Relaxed structures: YScZn6

In YScZn6, one Zn atom in 24 (next to 8 Zn) was replaced by Cu, Ga or Hg. All runs used one cell of 32 atoms, in which the atoms and the lattice relaxed.

YScZn6 (P4/mmm), relaxed in r2SCAN:
{"group": "P4/mmm", "cell": {"a": 4.547, "c": 6.45}, "sites": [["Sc", "1d", 0.5, 0.5, 0.5], ["Y", "1a", 0, 0, 0], ["Zn", "1b", 0, 0, 0.5], ["Zn", "1c", 0.5, 0.5, 0], ["Zn", "4i", 0, 0.5, 0.2659]]}

YScZn6 (P4/mmm), relaxed in PBEsol:
{"group": "P4/mmm", "cell": {"a": 4.512, "c": 6.401}, "sites": [["Sc", "1d", 0.5, 0.5, 0.5], ["Y", "1a", 0, 0, 0], ["Zn", "1b", 0, 0, 0.5], ["Zn", "1c", 0.5, 0.5, 0], ["Zn", "4i", 0, 0.5, 0.2652]]}

YScZn6 (P4/mmm), relaxed in HSE06:
{"group": "P4/mmm", "cell": {"a": 4.597, "c": 6.525}, "sites": [["Sc", "1d", 0.5, 0.5, 0.5], ["Y", "1a", 0, 0, 0], ["Zn", "1b", 0, 0, 0.5], ["Zn", "1c", 0.5, 0.5, 0], ["Zn", "4i", 0, 0.5, 0.2646]]}

Cu substituting for Zn (next to 8 Zn) in YScZn6 (P4/mmm), 1 in 24, relaxed in r2SCAN:
{"group": "I4/mmm", "cell": {"a": 9.067, "c": 12.896}, "sites": [["Cu", "2b", 0, 0, 0.5], ["Sc", "8h", 0.2472, 0.2472, 0], ["Y", "4d", 0, 0.5, 0.25], ["Y", "4e", 0, 0, 0.2477], ["Zn", "2a", 0, 0, 0], ["Zn", "4c", 0, 0.5, 0], ["Zn", "8f", 0.25, 0.25, 0.25], ["Zn", "16n", 0, 0.2442, 0.3857], ["Zn", "16n", 0, 0.2511, 0.1179]]}

Cu substituting for Zn (next to 8 Zn) in YScZn6 (P4/mmm), 1 in 24, relaxed in PBEsol:
{"group": "I4/mmm", "cell": {"a": 8.998, "c": 12.793}, "sites": [["Cu", "2b", 0, 0, 0.5], ["Sc", "8h", 0.2473, 0.2473, 0], ["Y", "4d", 0, 0.5, 0.25], ["Y", "4e", 0, 0, 0.2479], ["Zn", "2a", 0, 0, 0], ["Zn", "4c", 0, 0.5, 0], ["Zn", "8f", 0.25, 0.25, 0.25], ["Zn", "16n", 0, 0.2445, 0.3852], ["Zn", "16n", 0, 0.2511, 0.1182]]}

Cu substituting for Zn (next to 8 Zn) in YScZn6 (P4/mmm), 1 in 24, relaxed in HSE06:
{"group": "I4/mmm", "cell": {"a": 9.166, "c": 13.046}, "sites": [["Cu", "2b", 0, 0, 0.5], ["Sc", "8h", 0.247, 0.247, 0], ["Y", "4d", 0, 0.5, 0.25], ["Y", "4e", 0, 0, 0.2475], ["Zn", "2a", 0, 0, 0], ["Zn", "4c", 0, 0.5, 0], ["Zn", "8f", 0.25, 0.25, 0.25], ["Zn", "16n", 0, 0.2443, 0.385], ["Zn", "16n", 0, 0.2512, 0.1185]]}

Ga substituting for Zn (next to 8 Zn) in YScZn6 (P4/mmm), 1 in 24, relaxed in r2SCAN:
{"group": "I4/mmm", "cell": {"a": 9.107, "c": 12.902}, "sites": [["Ga", "2b", 0, 0, 0.5], ["Sc", "8h", 0.2488, 0.2488, 0.5], ["Y", "4d", 0, 0.5, 0.25], ["Y", "4e", 0, 0, 0.2522], ["Zn", "2a", 0, 0, 0], ["Zn", "4c", 0, 0.5, 0], ["Zn", "8f", 0.25, 0.25, 0.25], ["Zn", "16n", 0, 0.2486, 0.1167], ["Zn", "16n", 0, 0.2539, 0.3815]]}

Ga substituting for Zn (next to 8 Zn) in YScZn6 (P4/mmm), 1 in 24, relaxed in PBEsol:
{"group": "I4/mmm", "cell": {"a": 9.038, "c": 12.806}, "sites": [["Ga", "2b", 0, 0, 0.5], ["Sc", "8h", 0.2489, 0.2489, 0.5], ["Y", "4d", 0, 0.5, 0.25], ["Y", "4e", 0, 0, 0.2521], ["Zn", "2a", 0, 0, 0], ["Zn", "4c", 0, 0.5, 0], ["Zn", "8f", 0.25, 0.25, 0.25], ["Zn", "16n", 0, 0.2486, 0.1171], ["Zn", "16n", 0, 0.2538, 0.3811]]}

Ga substituting for Zn (next to 8 Zn) in YScZn6 (P4/mmm), 1 in 24, relaxed in HSE06:
{"group": "I4/mmm", "cell": {"a": 9.206, "c": 13.044}, "sites": [["Ga", "2b", 0, 0, 0.5], ["Sc", "8h", 0.2488, 0.2488, 0.5], ["Y", "4d", 0, 0.5, 0.25], ["Y", "4e", 0, 0, 0.2523], ["Zn", "2a", 0, 0, 0], ["Zn", "4c", 0, 0.5, 0], ["Zn", "8f", 0.25, 0.25, 0.25], ["Zn", "16n", 0, 0.2485, 0.1173], ["Zn", "16n", 0, 0.2536, 0.3809]]}

Hg substituting for Zn (next to 8 Zn) in YScZn6 (P4/mmm), 1 in 24, relaxed in r2SCAN:
{"group": "I4/mmm", "cell": {"a": 9.125, "c": 12.978}, "sites": [["Hg", "2b", 0, 0, 0.5], ["Sc", "8h", 0.2488, 0.2488, 0], ["Y", "4d", 0, 0.5, 0.25], ["Y", "4e", 0, 0, 0.2485], ["Zn", "2a", 0, 0, 0], ["Zn", "4c", 0, 0.5, 0], ["Zn", "8f", 0.25, 0.25, 0.25], ["Zn", "16n", 0, 0.2504, 0.1169], ["Zn", "16n", 0, 0.2554, 0.3802]]}

Hg substituting for Zn (next to 8 Zn) in YScZn6 (P4/mmm), 1 in 24, relaxed in PBEsol:
{"group": "I4/mmm", "cell": {"a": 9.054, "c": 12.88}, "sites": [["Hg", "2b", 0, 0, 0.5], ["Sc", "8h", 0.249, 0.249, 0], ["Y", "4d", 0, 0.5, 0.25], ["Y", "4e", 0, 0, 0.2486], ["Zn", "2a", 0, 0, 0], ["Zn", "4c", 0, 0.5, 0], ["Zn", "8f", 0.25, 0.25, 0.25], ["Zn", "16n", 0, 0.2504, 0.1173], ["Zn", "16n", 0, 0.2553, 0.3799]]}

Hg substituting for Zn (next to 8 Zn) in YScZn6 (P4/mmm), 1 in 24, relaxed in HSE06:
{"group": "I4/mmm", "cell": {"a": 9.22, "c": 13.121}, "sites": [["Hg", "2b", 0, 0, 0.5], ["Sc", "8h", 0.2485, 0.2485, 0], ["Y", "4d", 0, 0.5, 0.25], ["Y", "4e", 0, 0, 0.2485], ["Zn", "2a", 0, 0, 0], ["Zn", "4c", 0, 0.5, 0], ["Zn", "8f", 0.25, 0.25, 0.25], ["Zn", "16n", 0, 0.2504, 0.1177], ["Zn", "16n", 0, 0.2546, 0.3799]]}
